Relaxed structures: FeCoNi

The outermost plane of Fe on both faces of a (010) film of FeCoNi was replaced by Mn or Ru. The film has 15 atoms in its cell. They relaxed, at the in-plane lattice that an earlier step gave it.

A (010) film of FeCoNi, about 9 Å thick (on the ordered crystal's own axes), spin-polarized, relaxed in PBEsol:
15
Lattice="7.4541 0 0 0 2.4386 0 0 0 20.0445" pbc="T T F"
Fe 1.245 1.219 6.549
Co 6.194 1.219 6.526
Ni 3.736 1.219 6.578
Co 2.491 0 8.252
Fe 4.985 0 8.264
Ni 7.439 0 8.253
Fe 1.244 1.219 10.022
Ni 3.718 1.219 10.022
Co 6.217 1.219 10.022
Co 2.491 0 11.792
Fe 4.985 0 11.78
Ni 7.439 0 11.791
Fe 1.245 1.219 13.496
Ni 3.736 1.219 13.466
Co 6.194 1.219 13.519

A (010) film of FeCoNi, about 9 Å thick (on the ordered crystal's own axes), with Mn for the outermost Fe, spin-polarized, relaxed in PBEsol:
15
Lattice="7.4541 0 0 0 2.4386 0 0 0 19.9926" pbc="T T F"
Mn 1.251 1.219 6.456
Co 6.167 1.219 6.51
Ni 3.748 1.219 6.564
Co 2.498 0 8.234
Fe 4.989 0 8.249
Ni 7.436 0 8.224
Fe 1.242 1.219 9.996
Ni 3.721 1.219 9.996
Co 6.22 1.219 9.996
Fe 4.989 0 11.743
Co 2.498 0 11.758
Ni 7.436 0 11.768
Ni 3.748 1.219 13.429
Mn 1.251 1.219 13.537
Co 6.167 1.219 13.483

A (010) film of FeCoNi, about 9 Å thick (on the ordered crystal's own axes), with Ru for the outermost Fe, spin-polarized, relaxed in PBEsol:
15
Lattice="7.4541 0 0 0 2.4386 0 0 0 19.9926" pbc="T T F"
Ru 1.233 1.219 6.401
Ni 3.774 1.219 6.531
Co 6.189 1.219 6.512
Co 2.479 0 8.198
Fe 4.971 0 8.249
Ni 7.443 0 8.241
Fe 1.259 1.219 9.996
Ni 3.707 1.219 9.996
Co 6.216 1.219 9.996
Fe 4.971 0 11.743
Co 2.479 0 11.795
Ni 7.443 0 11.752
Ni 3.774 1.219 13.462
Co 6.189 1.219 13.481
Ru 1.233 1.219 13.592
